Relaxed structures: Co4HfZrSi4

The amount of Al in Co4HfZrSi4 was varied, by putting it in place of one Co atom in cells of 20 and 10 atoms. In each cell the atoms and the lattice relaxed.

Al substituting for Co in Co4HfZrSi4 (P4/mmm), 12.5% Al, relaxed in PBE (VASP):
20
Lattice="-3.7262 3.7303 0 -3.7262 -3.7303 0 3.7262 0 9.8634" pbc="T T T"
Si -1.757 -1.865 1.101
Si -1.969 1.865 1.101
Co -5.589 0 2.444
Co -1.863 0 2.444
Co -3.726 1.865 2.444
Al -3.726 -1.865 2.469
Si 0 -0.12 3.822
Si -3.726 0.12 3.822
Zr -1.893 -1.865 4.989
Zr -1.834 1.865 4.989
Si -3.726 0.007 6.163
Si 0 -0.007 6.163
Co 0 -1.865 7.414
Co -1.863 0 7.419
Co 1.863 0 7.419
Co 0 1.865 7.413
Si -1.867 -1.865 8.644
Si -1.859 1.865 8.644
Hf -3.726 0.024 9.797
Hf 0 -0.024 9.797

Al substituting for Co in Co4HfZrSi4 (P4/mmm), 25% Al, relaxed in PBE (VASP):
10
Lattice="3.702 0 0 0 3.7077 0 0 0 10.1874" pbc="T T T"
Si 1.851 1.854 1.013
Co 1.851 0 2.525
Al 0 1.854 2.545
Si 0 0 4.075
Zr 1.851 1.854 5.196
Si 0 0 6.412
Co 1.851 0 7.662
Co 0 1.854 7.652
Si 1.851 1.854 8.883
Hf 0 0 10.069
